Relaxed structures: MnCo2Sn

Shear strain was applied to MnCo2Sn between [110] and [001]. The strain is the decrease of the right angle between them, in hundredths of a radian. Only the atoms relaxed in the strained cells.

MnCo2Sn (Fm-3m), spin-polarized, relaxed in HSE12s (our DFT code) (doubtful):
{"group": "Fm-3m", "cell": {"a": 6.356}, "sites": [["Co", "8c", 0.25, 0.25, 0.25], ["Mn", "4a", 0, 0, 0], ["Sn", "4b", 0, 0, 0.5]]}

MnCo2Sn (Fm-3m), +1.12% shear strain between [110] and [001], spin-polarized, relaxed in r2SCAN (our DFT code):
{"group": "C2/m", "cell": {"a": 7.251, "b": 4.208, "c": 4.208, "beta": 124.84}, "sites": [["Co", "4i", 0.25, 0.5, 0.2491], ["Mn", "2a", 0, 0, 0], ["Sn", "2d", 0, 0.5, 0.5]]}

MnCo2Sn (Fm-3m), +1.12% shear strain between [110] and [001], spin-polarized, relaxed in PBEsol (our DFT code):
{"group": "C2/m", "cell": {"a": 7.189, "b": 4.172, "c": 4.172, "beta": 124.84}, "sites": [["Co", "4i", 0.25, 0.5, 0.2489], ["Mn", "2a", 0, 0, 0], ["Sn", "2d", 0, 0.5, 0.5]]}

MnCo2Sn (Fm-3m), +1.12% shear strain between [110] and [001], spin-polarized, relaxed in LDA (VASP):
{"group": "C2/m", "cell": {"a": 7.122, "b": 4.133, "c": 4.134, "beta": 124.84}, "sites": [["Co", "4i", 0.25, 0.5, 0.2487], ["Mn", "2a", 0, 0, 0], ["Sn", "2d", 0, 0.5, 0.5]]}

MnCo2Sn (Fm-3m), +1.12% shear strain between [110] and [001], spin-polarized, relaxed in r2SCAN+rVV10 (our DFT code):
{"group": "C2/m", "cell": {"a": 7.224, "b": 4.193, "c": 4.193, "beta": 124.84}, "sites": [["Co", "4i", 0.25, 0.5, 0.2491], ["Mn", "2a", 0, 0, 0], ["Sn", "2d", 0, 0.5, 0.5]]}

MnCo2Sn (Fm-3m), +1.12% shear strain between [110] and [001], spin-polarized, relaxed in HSE06 (our DFT code) (doubtful):
{"group": "C2/m", "cell": {"a": 7.564, "b": 4.39, "c": 4.39, "beta": 124.84}, "sites": [["Co", "4i", 0.25, 0, 0.7504], ["Mn", "2a", 0, 0, 0], ["Sn", "2d", 0, 0.5, 0.5]]}

MnCo2Sn (Fm-3m), +2.25% shear strain between [110] and [001], spin-polarized, relaxed in r2SCAN (our DFT code):
{"group": "C2/m", "cell": {"a": 7.212, "b": 4.208, "c": 4.209, "beta": 124.4}, "sites": [["Co", "4i", 0.25, 0.5, 0.2482], ["Mn", "2a", 0, 0, 0], ["Sn", "2d", 0, 0.5, 0.5]]}

MnCo2Sn (Fm-3m), +2.25% shear strain between [110] and [001], spin-polarized, relaxed in PBEsol (our DFT code):
{"group": "C2/m", "cell": {"a": 7.15, "b": 4.172, "c": 4.173, "beta": 124.4}, "sites": [["Co", "4i", 0.25, 0.5, 0.2477], ["Mn", "2a", 0, 0, 0], ["Sn", "2d", 0, 0.5, 0.5]]}

MnCo2Sn (Fm-3m), +2.25% shear strain between [110] and [001], spin-polarized, relaxed in LDA (VASP):
{"group": "C2/m", "cell": {"a": 7.084, "b": 4.133, "c": 4.134, "beta": 124.4}, "sites": [["Co", "4i", 0.25, 0.5, 0.2475], ["Mn", "2a", 0, 0, 0], ["Sn", "2d", 0, 0.5, 0.5]]}

MnCo2Sn (Fm-3m), +2.25% shear strain between [110] and [001], spin-polarized, relaxed in r2SCAN+rVV10 (our DFT code):
{"group": "C2/m", "cell": {"a": 7.186, "b": 4.193, "c": 4.193, "beta": 124.4}, "sites": [["Co", "4i", 0.25, 0.5, 0.2482], ["Mn", "2a", 0, 0, 0], ["Sn", "2d", 0, 0.5, 0.5]]}

MnCo2Sn (Fm-3m), +2.25% shear strain between [110] and [001], spin-polarized, relaxed in HSE06 (our DFT code) (doubtful):
{"group": "C2/m", "cell": {"a": 7.523, "b": 4.39, "c": 4.39, "beta": 124.4}, "sites": [["Co", "4i", 0.2499, 0, 0.7497], ["Mn", "2a", 0, 0, 0], ["Sn", "2d", 0, 0.5, 0.5]]}

MnCo2Sn (Fm-3m), +3.38% shear strain between [110] and [001], spin-polarized, relaxed in r2SCAN (our DFT code):
{"group": "C2/m", "cell": {"a": 7.173, "b": 4.208, "c": 4.209, "beta": 123.97}, "sites": [["Co", "4i", 0.2499, 0.5, 0.2473], ["Mn", "2a", 0, 0, 0], ["Sn", "2d", 0, 0.5, 0.5]]}

MnCo2Sn (Fm-3m), +3.38% shear strain between [110] and [001], spin-polarized, relaxed in PBEsol (our DFT code):
{"group": "C2/m", "cell": {"a": 7.112, "b": 4.172, "c": 4.173, "beta": 123.97}, "sites": [["Co", "4i", 0.2499, 0.5, 0.2465], ["Mn", "2a", 0, 0, 0], ["Sn", "2d", 0, 0.5, 0.5]]}

MnCo2Sn (Fm-3m), +3.38% shear strain between [110] and [001], spin-polarized, relaxed in LDA (VASP):
{"group": "C2/m", "cell": {"a": 7.045, "b": 4.133, "c": 4.134, "beta": 123.97}, "sites": [["Co", "4i", 0.2499, 0.5, 0.2462], ["Mn", "2a", 0, 0, 0], ["Sn", "2d", 0, 0.5, 0.5]]}

MnCo2Sn (Fm-3m), +3.38% shear strain between [110] and [001], spin-polarized, relaxed in r2SCAN+rVV10 (our DFT code):
{"group": "C2/m", "cell": {"a": 7.147, "b": 4.193, "c": 4.194, "beta": 123.97}, "sites": [["Co", "4i", 0.2499, 0.5, 0.2473], ["Mn", "2a", 0, 0, 0], ["Sn", "2d", 0, 0.5, 0.5]]}

MnCo2Sn (Fm-3m), +3.38% shear strain between [110] and [001], spin-polarized, relaxed in HSE12s (our DFT code) (doubtful):
{"group": "C2/m", "cell": {"a": 7.661, "b": 4.495, "c": 4.495, "beta": 123.97}, "sites": [["Co", "4i", 0.25, 0, 0.7506], ["Mn", "2a", 0, 0, 0], ["Sn", "2d", 0, 0.5, 0.5]]}

MnCo2Sn (Fm-3m), +3.38% shear strain between [110] and [001], spin-polarized, relaxed in HSE06 (our DFT code) (doubtful):
{"group": "C2/m", "cell": {"a": 7.483, "b": 4.39, "c": 4.391, "beta": 123.97}, "sites": [["Co", "4i", 0.2496, 0, 0.7496], ["Mn", "2a", 0, 0, 0], ["Sn", "2d", 0, 0.5, 0.5]]}
